Relaxed structures: Ti2NbRu6Al3

In Ti2NbRu6Al3, one Nb atom in 4 was replaced by Mn or Ta. All runs used one cell of 48 atoms, in which the atoms and the lattice relaxed.

Ti2NbRu6Al3 (P-3m1), relaxed in HSE06:
{"group": "P-3m1", "cell": {"a": 4.287, "c": 10.494}, "sites": [["Al", "1a", 0, 0, 0], ["Al", "2d", "1/3", "2/3", 0.3294], ["Nb", "1b", 0, 0, 0.5], ["Ru", "2c", 0, 0, 0.2487], ["Ru", "2d", "1/3", "2/3", 0.0828], ["Ru", "2d", "1/3", "2/3", 0.5838], ["Ti", "2d", "1/3", "2/3", 0.8365]]}

Ti2NbRu6Al3 (P-3m1), relaxed in HSEsol:
{"group": "P-3m1", "cell": {"a": 4.259, "c": 10.431}, "sites": [["Al", "1a", 0, 0, 0], ["Al", "2d", "1/3", "2/3", 0.3292], ["Nb", "1b", 0, 0, 0.5], ["Ru", "2c", 0, 0, 0.2487], ["Ru", "2d", "1/3", "2/3", 0.0827], ["Ru", "2d", "1/3", "2/3", 0.5839], ["Ti", "2d", "1/3", "2/3", 0.8366]]}

Mn substituting for Nb in Ti2NbRu6Al3 (P-3m1), 1 in 4, spin-polarized, relaxed in r2SCAN:
{"group": "P-3m1", "cell": {"a": 8.581, "c": 10.52}, "sites": [["Al", "1a", 0, 0, 0], ["Al", "2d", "1/3", "2/3", 0.3307], ["Al", "3e", 0, 0.5, 0], ["Al", "6i", 0.1659, 0.3318, 0.6697], ["Mn", "1b", 0, 0, 0.5], ["Nb", "3f", 0, 0.5, 0.5], ["Ru", "2c", 0, 0, 0.2529], ["Ru", "2d", "1/3", "2/3", 0.0834], ["Ru", "2d", "1/3", "2/3", 0.5845], ["Ru", "6i", 0.0002, 0.5001, 0.751], ["Ru", "6i", 0.1641, 0.3282, 0.4176], ["Ru", "6i", 0.1666, 0.3332, 0.917], ["Ti", "2d", "1/3", "2/3", 0.8358], ["Ti", "6i", 0.1662, 0.3325, 0.165]]}

Mn substituting for Nb in Ti2NbRu6Al3 (P-3m1), 1 in 4, spin-polarized, relaxed in PBEsol:
{"group": "P-3m1", "cell": {"a": 8.54, "c": 10.469}, "sites": [["Al", "1a", 0, 0, 0], ["Al", "2d", "1/3", "2/3", 0.3311], ["Al", "3e", 0, 0.5, 0], ["Al", "6i", 0.1659, 0.3318, 0.6696], ["Mn", "1b", 0, 0, 0.5], ["Nb", "3f", 0, 0.5, 0.5], ["Ru", "2c", 0, 0, 0.2537], ["Ru", "2d", "1/3", "2/3", 0.0836], ["Ru", "2d", "1/3", "2/3", 0.5847], ["Ru", "6i", 0.0002, 0.5001, 0.7509], ["Ru", "6i", 0.1636, 0.3272, 0.4178], ["Ru", "6i", 0.1665, 0.3331, 0.9171], ["Ti", "2d", "1/3", "2/3", 0.836], ["Ti", "6i", 0.1661, 0.3323, 0.1652]]}

Mn substituting for Nb in Ti2NbRu6Al3 (P-3m1), 1 in 4, spin-polarized, relaxed in HSE06:
{"group": "P-3m1", "cell": {"a": 8.551, "c": 10.489}, "sites": [["Al", "1a", 0, 0, 0], ["Al", "2d", "1/3", "2/3", 0.3298], ["Al", "3e", 0, 0.5, 0], ["Al", "6i", 0.1666, 0.3332, 0.67], ["Mn", "1b", 0, 0, 0.5], ["Nb", "3f", 0, 0.5, 0.5], ["Ru", "2c", 0, 0, 0.2526], ["Ru", "2d", "1/3", "2/3", 0.0828], ["Ru", "2d", "1/3", "2/3", 0.5838], ["Ru", "6i", 0.0003, 0.5002, 0.7507], ["Ru", "6i", 0.1645, 0.3291, 0.4169], ["Ru", "6i", 0.1665, 0.333, 0.9168], ["Ti", "2d", "1/3", "2/3", 0.8355], ["Ti", "6i", 0.1667, 0.3334, 0.164]]}

Mn substituting for Nb in Ti2NbRu6Al3 (P-3m1), 1 in 4, spin-polarized, relaxed in HSEsol:
{"group": "P-3m1", "cell": {"a": 8.494, "c": 10.421}, "sites": [["Al", "1a", 0, 0, 0], ["Al", "2d", "1/3", "2/3", 0.3301], ["Al", "3e", 0, 0.5, 0], ["Al", "6i", 0.1663, 0.3327, 0.67], ["Mn", "1b", 0, 0, 0.5], ["Nb", "3f", 0, 0.5, 0.5], ["Ru", "2c", 0, 0, 0.2524], ["Ru", "2d", "1/3", "2/3", 0.0831], ["Ru", "2d", "1/3", "2/3", 0.5842], ["Ru", "6i", 0.0003, 0.5002, 0.7509], ["Ru", "6i", 0.1645, 0.3289, 0.4172], ["Ru", "6i", 0.1666, 0.3331, 0.917], ["Ti", "2d", "1/3", "2/3", 0.8358], ["Ti", "6i", 0.1665, 0.333, 0.1643]]}

Ta substituting for Nb in Ti2NbRu6Al3 (P-3m1), 1 in 4, relaxed in r2SCAN:
{"group": "P-3m1", "cell": {"a": 8.608, "c": 10.542}, "sites": [["Al", "1a", 0, 0, 0], ["Al", "2d", "1/3", "2/3", 0.3292], ["Al", "3e", 0, 0.5, 0], ["Al", "6i", 0.1666, 0.3331, 0.6706], ["Nb", "3f", 0, 0.5, 0.5], ["Ru", "2c", 0, 0, 0.2488], ["Ru", "2d", "1/3", "2/3", 0.0828], ["Ru", "2d", "1/3", "2/3", 0.5841], ["Ru", "6i", 0, 0.5, 0.7513], ["Ru", "6i", 0.1666, 0.3332, 0.4159], ["Ru", "6i", 0.1666, 0.3333, 0.9172], ["Ta", "1b", 0, 0, 0.5], ["Ti", "2d", "1/3", "2/3", 0.8364], ["Ti", "6i", 0.1667, 0.3333, 0.1636]]}

Ta substituting for Nb in Ti2NbRu6Al3 (P-3m1), 1 in 4, relaxed in PBEsol:
{"group": "P-3m1", "cell": {"a": 8.569, "c": 10.497}, "sites": [["Al", "1a", 0, 0, 0], ["Al", "2d", "1/3", "2/3", 0.3293], ["Al", "3e", 0, 0.5, 0], ["Al", "6i", 0.1666, 0.3333, 0.6706], ["Nb", "3f", 0, 0.5, 0.5], ["Ru", "2c", 0, 0, 0.2487], ["Ru", "2d", "1/3", "2/3", 0.0828], ["Ru", "2d", "1/3", "2/3", 0.5842], ["Ru", "6i", 0, 0.5, 0.7512], ["Ru", "6i", 0.1667, 0.3333, 0.9172], ["Ru", "6i", 0.1667, 0.3334, 0.4158], ["Ta", "1b", 0, 0, 0.5], ["Ti", "2d", "1/3", "2/3", 0.8365], ["Ti", "6i", 0.1667, 0.3333, 0.1636]]}

Ta substituting for Nb in Ti2NbRu6Al3 (P-3m1), 1 in 4, relaxed in HSE06:
{"group": "P-3m1", "cell": {"a": 8.576, "c": 10.492}, "sites": [["Al", "1a", 0, 0, 0], ["Al", "2d", "1/3", "2/3", 0.3294], ["Al", "3e", 0, 0.5, 0], ["Al", "6i", 0.1666, 0.3333, 0.6705], ["Nb", "3f", 0, 0.5, 0.5], ["Ru", "2c", 0, 0, 0.2486], ["Ru", "2d", "1/3", "2/3", 0.0829], ["Ru", "2d", "1/3", "2/3", 0.5838], ["Ru", "6i", 0, 0.5, 0.2487], ["Ru", "6i", 0.1666, 0.3333, 0.9172], ["Ru", "6i", 0.1668, 0.3335, 0.4161], ["Ta", "1b", 0, 0, 0.5], ["Ti", "2d", "1/3", "2/3", 0.8367], ["Ti", "6i", 0.1667, 0.3334, 0.1635]]}

Ta substituting for Nb in Ti2NbRu6Al3 (P-3m1), 1 in 4, relaxed in HSEsol:
{"group": "P-3m1", "cell": {"a": 8.52, "c": 10.43}, "sites": [["Al", "1a", 0, 0, 0], ["Al", "2d", "1/3", "2/3", 0.3293], ["Al", "3e", 0, 0.5, 0], ["Al", "6i", 0.1666, 0.3333, 0.6707], ["Nb", "3f", 0, 0.5, 0.5], ["Ru", "2c", 0, 0, 0.2485], ["Ru", "2d", "1/3", "2/3", 0.0828], ["Ru", "2d", "1/3", "2/3", 0.584], ["Ru", "6i", 0, 0.5, 0.2486], ["Ru", "6i", 0.1667, 0.3333, 0.9172], ["Ru", "6i", 0.1668, 0.3335, 0.416], ["Ta", "1b", 0, 0, 0.5], ["Ti", "2d", "1/3", "2/3", 0.8367], ["Ti", "6i", 0.1667, 0.3334, 0.1634]]}
